Relaxed structures: Mg2PN3

In Mg2PN3, one Mg atom in 16 was replaced by Na or In. All runs used one cell of 48 atoms, in which the atoms and the lattice relaxed.

Mg2PN3 (Cmc21), relaxed in r2SCAN0:
{"group": "Cmc2_1", "cell": {"a": 9.683, "b": 5.626, "c": 4.67}, "sites": [["Mg", "8b", 0.1634, 0.1661, 0.4977], ["N", "4a", 0, 0.3906, 0.376], ["N", "8b", 0.1402, 0.1973, 0.9502], ["P", "4a", 0, 0.3384, 0.0218]]}

Na substituting for Mg in Mg2PN3 (Cmc21), 1 in 16, relaxed in r2SCAN:
48
Lattice="0.0016 5.6869 4.7054 -0.0023 -5.6846 4.7026 9.7719 0.0033 -0.0008" pbc="T T T"
N 4.779 -0.573 0.626
Mg 1.607 -0.949 2.338
P 4.865 -0.907 2.254
Mg 3.28 1.893 2.329
P 9.771 1.936 2.252
Mg 8.171 -0.928 2.351
Mg 6.464 1.896 2.4
N 3.511 -1.742 2.59
N 6.235 -1.691 2.63
N 1.365 1.114 2.576
N 8.402 1.148 2.6
N 0.015 -2.212 2.938
N 4.832 0.627 2.942
N 0.022 3.47 2.94
P 4.865 -4.775 4.604
P 0.007 -1.913 4.606
P 4.861 0.887 4.607
P 0.058 3.79 4.606
Mg 1.582 -4.756 4.711
Mg 8.167 -4.702 4.705
Mg 3.258 -1.912 4.681
Mg 1.596 0.948 4.715
Mg 8.183 0.952 4.724
Mg 3.345 3.759 4.716
Na 6.509 3.802 4.736
Mg 6.47 -1.882 4.778
N 6.235 -3.981 4.944
N 3.496 -3.943 4.896
N 1.374 -1.114 4.949
N 8.42 -1.107 4.937
N 1.462 4.537 4.916
N 6.256 1.573 4.958
N 3.513 1.716 4.966
N 8.56 4.686 4.96
N 0.003 -3.453 5.289
N 4.777 -0.642 5.274
N 0.011 2.244 5.291
P 4.88 -0.934 6.929
P -0.001 1.939 6.954
Mg 6.458 1.918 7.042
N 6.271 -1.722 7.105
Mg 1.619 -0.948 7.077
Mg 8.184 -0.927 7.084
Mg 3.287 1.887 7.087
N 3.532 -1.753 7.305
N 1.357 1.116 7.291
N 8.394 1.155 7.279
N 4.881 0.597 7.642

Na substituting for Mg in Mg2PN3 (Cmc21), 1 in 16, relaxed in PBEsol:
48
Lattice="0.0024 5.6992 4.7095 -0.0031 -5.6975 4.7075 9.7837 0.0047 -0.0007" pbc="T T T"
N 4.787 -0.576 0.625
Mg 1.608 -0.95 2.34
P 4.871 -0.91 2.259
P 0 1.936 2.257
Mg 3.285 1.898 2.329
Mg 8.18 -0.929 2.352
Mg 6.471 1.901 2.402
N 3.512 -1.747 2.594
N 6.246 -1.696 2.637
N 1.371 1.115 2.58
N 8.409 1.148 2.603
N 0.015 -2.216 2.94
N 4.838 0.631 2.943
N 0.022 3.478 2.941
P 4.87 -4.785 4.611
P 0.006 -1.917 4.612
P 4.868 0.891 4.613
P 0.059 3.798 4.612
Mg 1.582 -4.769 4.715
Mg 8.176 -4.708 4.709
Mg 3.26 -1.917 4.687
Mg 1.602 0.953 4.718
Mg 8.195 0.951 4.728
Mg 3.352 3.767 4.719
Na 6.519 3.809 4.735
Mg 6.475 -1.887 4.782
N 3.495 -3.951 4.901
N 8.423 -1.111 4.943
N 1.468 4.548 4.921
N 6.245 -3.986 4.951
N 1.377 -1.112 4.954
N 6.269 1.581 4.963
N 3.516 1.723 4.972
N 8.567 4.701 4.965
N 0.005 -3.462 5.294
N 4.782 -0.645 5.277
N 0.011 2.247 5.294
P 4.886 -0.936 6.937
P 0 1.942 6.962
Mg 6.464 1.925 7.047
N 6.282 -1.729 7.112
Mg 1.621 -0.949 7.082
Mg 8.194 -0.928 7.09
Mg 3.292 1.892 7.094
N 3.532 -1.758 7.312
N 1.362 1.116 7.299
N 8.401 1.157 7.287
N 4.888 0.599 7.649

Na substituting for Mg in Mg2PN3 (Cmc21), 1 in 16, relaxed in r2SCAN+D3(BJ):
48
Lattice="0.0014 5.6686 4.6756 -0.0025 -5.665 4.6713 9.7372 0.0034 -0.0011" pbc="T T T"
N 4.765 -0.575 0.613
P 4.849 -0.906 2.237
P 9.736 1.928 2.235
Mg 1.603 -0.946 2.33
Mg 8.141 -0.925 2.339
Mg 3.267 1.887 2.32
Mg 6.442 1.891 2.394
N 3.497 -1.739 2.571
N 6.217 -1.687 2.612
N 1.363 1.107 2.557
N 8.369 1.142 2.581
N 0.014 -2.201 2.912
N 4.815 0.627 2.915
N 0.023 3.46 2.914
P 4.848 -4.756 4.572
P 0.007 -1.904 4.574
P 4.843 0.887 4.574
P 0.058 3.779 4.574
Mg 1.576 -4.741 4.687
Mg 8.134 -4.684 4.68
Mg 3.246 -1.906 4.657
Mg 1.59 0.944 4.69
Mg 8.153 0.949 4.699
Mg 3.332 3.746 4.692
Na 6.488 3.79 4.71
Mg 6.45 -1.875 4.751
N 6.214 -3.962 4.911
N 3.48 -3.929 4.862
N 1.373 -1.108 4.914
N 8.388 -1.099 4.905
N 6.235 1.575 4.921
N 3.497 1.711 4.931
N 1.458 4.525 4.884
N 8.525 4.673 4.923
N 0.003 -3.442 5.247
N 4.764 -0.641 5.233
N 0.01 2.235 5.25
P 4.863 -0.931 6.884
P 9.735 1.936 6.907
Mg 1.615 -0.944 7.036
Mg 8.155 -0.921 7.049
Mg 3.273 1.881 7.047
Mg 6.435 1.915 7.001
N 6.252 -1.718 7.063
N 1.353 1.11 7.242
N 8.359 1.152 7.23
N 3.517 -1.748 7.255
N 4.864 0.599 7.585

Na substituting for Mg in Mg2PN3 (Cmc21), 1 in 16, relaxed in HSE06 (doubtful: a missing or small moment may come from starting with too little spin, or none):
48
Lattice="0.0013 5.6799 4.7048 -0.0027 -5.6758 4.6997 9.759 0.0034 -0.0015" pbc="T T T"
N 4.772 -0.57 0.633
Mg 1.603 -0.946 2.333
P 4.857 -0.903 2.259
Mg 8.163 -0.924 2.346
Mg 3.274 1.889 2.324
P 9.758 1.937 2.253
Mg 6.457 1.893 2.39
N 3.508 -1.737 2.593
N 6.225 -1.686 2.631
N 1.362 1.114 2.576
N 8.391 1.149 2.599
N 0.016 -2.211 2.943
N 4.826 0.626 2.944
N 0.021 3.464 2.945
P 4.857 -4.769 4.601
P 0.007 -1.912 4.606
P 4.853 0.889 4.604
P 0.059 3.784 4.608
Mg 1.576 -4.752 4.704
Mg 8.159 -4.697 4.696
Mg 3.25 -1.911 4.679
Mg 1.591 0.946 4.709
Mg 8.173 0.951 4.718
Mg 3.338 3.756 4.711
Na 6.504 3.798 4.729
Mg 6.467 -1.881 4.773
N 6.225 -3.979 4.94
N 3.492 -3.94 4.893
N 1.37 -1.113 4.949
N 8.411 -1.104 4.936
N 1.46 4.53 4.915
N 6.245 1.572 4.957
N 3.509 1.714 4.962
N 8.551 4.68 4.962
N 0.002 -3.444 5.292
N 4.77 -0.635 5.276
N 0.011 2.244 5.294
P 4.872 -0.928 6.927
P -0.001 1.94 6.953
Mg 6.45 1.917 7.037
N 6.261 -1.719 7.096
Mg 1.614 -0.944 7.073
Mg 8.176 -0.922 7.076
Mg 3.28 1.886 7.081
N 3.53 -1.75 7.298
N 1.354 1.117 7.289
N 8.383 1.158 7.276
N 4.874 0.593 7.644

In substituting for Mg in Mg2PN3 (Cmc21), 1 in 16, spin-polarized, relaxed in r2SCAN:
48
Lattice="0.0247 5.6658 4.7433 -0.0106 -5.6846 4.7656 9.7757 0.0302 0.0144" pbc="T T T"
N 4.88 -0.603 0.63
Mg 1.605 -0.934 2.339
P 4.886 -0.908 2.312
Mg 6.466 1.901 2.288
P 9.761 1.974 2.309
Mg 3.272 1.884 2.381
Mg 8.202 -0.886 2.495
N 3.517 -1.72 2.619
N 1.344 1.12 2.628
N 6.255 -1.688 2.684
N 8.38 1.202 2.655
N 0.046 -2.219 2.994
N 4.878 0.642 2.985
N 9.775 3.522 3.012
P 4.855 -4.769 4.653
P 0.02 -1.916 4.66
Mg 3.234 -1.947 4.71
P 4.828 0.868 4.672
In 6.642 3.719 4.71
P 0.098 3.779 4.676
Mg 3.362 3.766 4.745
Mg 1.577 -4.744 4.763
Mg 8.201 -4.666 4.762
Mg 6.452 -1.844 4.816
Mg 1.596 0.932 4.752
Mg 8.185 1.007 4.771
N 6.241 -3.967 4.937
N 8.422 -1.07 4.95
N 3.496 -3.976 5.022
N 1.376 -1.121 5.034
N 3.5 1.728 4.985
N 1.491 4.536 4.965
N 6.226 1.492 5.166
N 8.63 4.733 5.156
N 4.711 -0.661 5.32
N 9.77 -3.411 5.396
N 0.035 2.235 5.361
P 4.831 -0.932 6.977
Mg 8.207 -0.897 7.045
P 0.038 1.918 7.035
N 6.265 -1.693 7.114
Mg 3.297 1.884 7.096
Mg 1.625 -0.961 7.158
Mg 6.482 1.876 7.23
N 3.531 -1.77 7.415
N 1.396 1.103 7.379
N 8.442 1.153 7.385
N 4.85 0.578 7.731

In substituting for Mg in Mg2PN3 (Cmc21), 1 in 16, spin-polarized, relaxed in PBEsol:
48
Lattice="0.0122 5.6821 4.7554 -0.0041 -5.6941 4.7697 9.782 0.0139 0.0082" pbc="T T T"
N 4.847 -0.592 0.642
Mg 1.602 -0.936 2.339
P 4.876 -0.91 2.321
Mg 6.467 1.885 2.292
P 9.766 1.958 2.307
Mg 3.274 1.889 2.368
Mg 8.201 -0.909 2.483
N 3.507 -1.726 2.633
N 1.35 1.121 2.634
N 6.251 -1.696 2.688
N 8.381 1.181 2.655
N 0.044 -2.224 2.995
N 4.872 0.644 2.993
N 9.773 3.508 3.009
P 4.862 -4.776 4.659
P 0.02 -1.921 4.668
Mg 3.24 -1.939 4.721
P 4.839 0.878 4.68
In 6.606 3.738 4.715
P 0.086 3.781 4.683
Mg 3.353 3.771 4.75
Mg 1.581 -4.755 4.76
Mg 8.205 -4.699 4.757
Mg 6.456 -1.862 4.816
Mg 1.601 0.936 4.76
Mg 8.2 0.979 4.77
N 6.254 -3.98 4.947
N 3.498 -3.97 5.01
N 1.377 -1.118 5.044
N 8.422 -1.093 4.955
N 3.506 1.735 5.011
N 1.48 4.549 4.974
N 6.254 1.515 5.146
N 8.609 4.71 5.15
N 4.737 -0.658 5.332
N 9.779 -3.439 5.394
N 0.029 2.236 5.369
P 4.841 -0.937 6.993
P 0.03 1.924 7.049
N 6.275 -1.718 7.136
Mg 8.212 -0.911 7.055
Mg 3.296 1.893 7.124
Mg 1.622 -0.959 7.165
Mg 6.483 1.885 7.225
N 3.528 -1.774 7.42
N 1.392 1.105 7.392
N 8.434 1.14 7.393
N 4.86 0.579 7.744

In substituting for Mg in Mg2PN3 (Cmc21), 1 in 16, spin-polarized, relaxed in r2SCAN+D3(BJ):
48
Lattice="0.0313 5.6457 4.7109 -0.0174 -5.6648 4.7336 9.7443 0.0418 0.0142" pbc="T T T"
N 4.885 -0.608 0.612
Mg 1.602 -0.931 2.329
P 4.878 -0.907 2.291
Mg 6.442 1.903 2.282
P 9.729 1.979 2.291
Mg 3.257 1.878 2.378
Mg 8.175 -0.866 2.481
N 3.508 -1.719 2.591
N 1.339 1.112 2.607
N 8.349 1.211 2.634
N 6.244 -1.678 2.668
N 0.043 -2.205 2.967
N 4.862 0.641 2.955
N 9.75 3.525 2.984
P 4.834 -4.748 4.621
P 0.019 -1.903 4.627
P 4.806 0.864 4.637
P 0.103 3.773 4.641
Mg 1.562 -4.728 4.74
Mg 8.165 -4.627 4.735
Mg 3.223 -1.947 4.682
Mg 1.584 0.927 4.723
Mg 8.152 1.027 4.746
In 6.647 3.705 4.677
Mg 3.361 3.753 4.724
Mg 6.437 -1.827 4.788
N 6.212 -3.939 4.904
N 8.393 -1.046 4.917
N 3.476 1.719 4.942
N 1.497 4.522 4.93
N 3.473 -3.967 4.994
N 1.375 -1.115 4.997
N 6.193 1.492 5.133
N 8.61 4.744 5.114
N 4.694 -0.665 5.278
N 0.038 2.23 5.318
N 9.733 -3.385 5.353
P 4.814 -0.926 6.932
Mg 8.182 -0.877 7.006
P 0.038 1.913 6.985
Mg 3.282 1.875 7.047
N 6.249 -1.676 7.081
Mg 1.623 -0.957 7.116
Mg 6.459 1.88 7.185
N 1.391 1.097 7.329
N 8.41 1.165 7.332
N 3.519 -1.766 7.368
N 4.832 0.585 7.672

In substituting for Mg in Mg2PN3 (Cmc21), 1 in 16, spin-polarized, relaxed in HSE06:
48
Lattice="0.027 5.6593 4.737 -0.0134 -5.6772 4.7582 9.7619 0.0346 0.0139" pbc="T T T"
N 4.879 -0.601 0.63
Mg 1.601 -0.93 2.335
P 4.88 -0.904 2.308
Mg 6.457 1.9 2.286
P 9.748 1.979 2.307
Mg 3.267 1.885 2.376
Mg 8.19 -0.878 2.485
N 3.514 -1.716 2.613
N 1.341 1.121 2.625
N 8.371 1.207 2.65
N 6.245 -1.682 2.68
N 0.044 -2.218 2.993
N 4.869 0.638 2.983
N 9.763 3.52 3.011
P 4.847 -4.764 4.647
P 0.019 -1.914 4.654
Mg 3.231 -1.945 4.702
Mg 1.592 0.931 4.742
P 4.82 0.865 4.665
In 6.638 3.717 4.703
P 0.097 3.775 4.669
Mg 3.358 3.761 4.738
Mg 1.572 -4.739 4.753
Mg 8.188 -4.652 4.752
Mg 6.444 -1.841 4.805
Mg 8.172 1.01 4.762
N 6.227 -3.961 4.932
N 8.41 -1.066 4.945
N 3.489 -3.974 5.014
N 1.372 -1.12 5.025
N 3.494 1.722 4.978
N 1.488 4.529 4.959
N 8.617 4.734 5.142
N 6.213 1.498 5.152
N 4.707 -0.659 5.317
N 9.755 -3.398 5.392
N 0.035 2.238 5.357
P 4.826 -0.927 6.971
Mg 8.196 -0.888 7.034
P 0.037 1.921 7.025
N 6.255 -1.687 7.12
Mg 1.622 -0.957 7.144
Mg 3.291 1.884 7.083
Mg 6.472 1.879 7.213
N 3.527 -1.764 7.404
N 1.391 1.105 7.368
N 8.43 1.16 7.373
N 4.844 0.578 7.723

In substituting for Mg in Mg2PN3 (Cmc21), 1 in 16, spin-polarized, relaxed in r2SCAN0:
48
Lattice="0.0366 5.6377 4.6986 -0.023 -5.6577 4.7225 9.7385 0.0511 0.0138" pbc="T T T"
N 4.898 -0.607 0.608
Mg 1.6 -0.928 2.326
P 4.878 -0.901 2.282
Mg 6.442 1.909 2.28
P 9.725 1.99 2.283
Mg 3.257 1.878 2.379
Mg 8.172 -0.854 2.472
N 3.514 -1.712 2.577
N 1.335 1.116 2.596
N 8.353 1.221 2.619
N 6.239 -1.669 2.657
N 0.04 -2.205 2.963
N 4.86 0.634 2.95
N 9.748 3.525 2.979
P 4.829 -4.744 4.609
P 0.016 -1.903 4.615
P 4.799 0.859 4.624
P 0.102 3.766 4.627
Mg 1.558 -4.721 4.731
Mg 8.159 -4.609 4.727
Mg 3.223 -1.946 4.672
Mg 1.58 0.925 4.71
Mg 8.141 1.042 4.734
Mg 3.358 3.75 4.717
In 6.651 3.702 4.669
Mg 6.434 -1.819 4.775
N 6.199 -3.934 4.892
N 8.392 -1.036 4.905
N 3.473 1.711 4.922
N 1.491 4.513 4.916
N 3.474 -3.969 4.986
N 1.37 -1.119 4.979
N 6.173 1.496 5.118
N 8.604 4.745 5.089
N 9.724 -3.364 5.343
N 4.691 -0.66 5.27
N 0.041 2.235 5.308
P 4.811 -0.918 6.917
Mg 8.177 -0.864 6.989
P 0.039 1.916 6.965
Mg 3.279 1.873 7.025
N 6.24 -1.661 7.079
Mg 1.62 -0.954 7.1
Mg 6.455 1.88 7.166
N 1.386 1.101 7.308
N 8.411 1.179 7.31
N 3.521 -1.757 7.35
N 4.827 0.584 7.657
